Monoclinic Sn3Ge7Si2 from first principles

The starting structure is that of Ge (P6_3/mmc), with 1/4 of the Ge replaced by Sn and 1/6 of the Ge replaced by Si in one ordered arrangement.

Method
r2SCAN: meta-GGA DFT (VASP), gave the structure
PBEsol: plane-wave DFT (VASP), relaxed for itself
PET-OMat-S: machine-learned potential, relaxed for itself
LDA: plane-wave DFT (GPAW), at the r2SCAN geometry

Computing times, on virtual CPUs of a shared Intel Xeon server
Method | k-points | One run
r2SCAN (VASP) | 8×8×3 | not given
r2SCAN (GPAW) | 8×8×3 | 10 min on 8 CPUs
PBEsol (VASP) | 8×8×3 | not given
LDA (GPAW) | 8×8×3 | 3.3 min on 8 CPUs
SCAN (VASP) | 8×8×3 | not given
PET-OMat-S | n/a | under 1 s on 1 CPU
One run is the wall time to compute the 12-atom cell from scratch, at fixed geometry with those k-points, plus any analysis of its bands, orbitals and charges, which differs between methods.

The density of states is a broadened average over interpolated bands, and can be 20% or more from the value at the Fermi level itself.

Structure
The crystal is monoclinic (Cm). Its primitive cell in extended XYZ format, in Å:
12
Lattice="0 0 -4.1077 2.111 -7.4184 2.0538 -9.8822 0.0076 0" pbc="T T T"
Si -3.959 -4.273 -2.054
Si -1.499 -1.97 0
Ge -1.253 -0.628 -2.054
Ge -0.681 -6.058 0
Ge -3.678 -2.976 0
Ge -6.871 -1.473 -2.054
Ge -5.488 -1.272 0
Ge 0.25 -3.726 0
Ge -8.242 -3.497 -2.054
Sn -2.278 -6.27 -2.054
Sn -6.596 -7.046 0
Sn -6.332 -5.276 -2.054

Properties
Property | Method and value
Formation energy (eV/atom) | r2SCAN gives 0.097, PBEsol gives 0.084, PET-OMat-S gives 0.080
Volume per atom (Å³) | r2SCAN gives 25.09, PBEsol gives 24.92, PET-OMat-S gives 26.17
Bulk modulus (GPa) | PET-OMat-S gives 52
Density of states within 0.4 eV of E_F (states/eV per atom) | r2SCAN gives 0.09, PBEsol gives 0.14, LDA gives 0.13

It has no band gap in r2SCAN.

Stability
At 0 K, PET-OMat-S finds no imaginary vibration in a supercell of 24 atoms. In r2SCAN it is unstable against its elements.